Crystal record: Hf2Zr2TiN5 (R-3m)

Hf2Zr2TiN5 was built from Hf2Zr2VN5 (R-3m; itself made from ZrN by substitution) by replacing V by Ti.

The geometry is from PBEsol (Quantum ESPRESSO, 45 Ry cutoff) under symmetry constraints. Values from the machine-learned potential PET-OMat-S follow a separate relaxation.

Computing times, on virtual CPUs of a shared server
Method | k-points | One run
PBEsol (Quantum ESPRESSO) | 10×10×10 | 6.7 min on 8 CPUs
rSCAN (VASP) | 10×10×10 | not given
PET-OMat-S | n/a | under 1 s on 1 CPU
One run is the wall time to compute the 10-atom cell from scratch, at fixed geometry with those k-points, plus any analysis of its bands, orbitals and charges, which differs between methods.

The density of states is a broadened average over interpolated bands, and can be 20% or more from the value at the Fermi level itself.

Method | Formation energy (eV/atom) | Volume per atom (Å³) | Bulk modulus (GPa) | Density of states at E_F (states/eV per atom)
PBEsol | −1.947 | 11.15 | n/a | 0.36
PET-OMat-S | −1.798 | 11.48 | 242 | n/a

It has no band gap in PBEsol, and the states at the Fermi level are mainly Zr d, Ti d and Hf d.

At 0 K, PET-OMat-S finds no imaginary vibration in a supercell of 40 atoms.

The crystal is trigonal, R-3m (No. 166, hexagonal axes), with a = 3.161 Å, c = 38.668 Å. Its sites are N 6c (0, 0, 0.3026), 6c (0, 0, 0.0967), 3b (0, 0, 1/2); Ti 3a (0, 0, 0); Zr 6c (0, 0, 0.2008); Hf 6c (0, 0, 0.3968).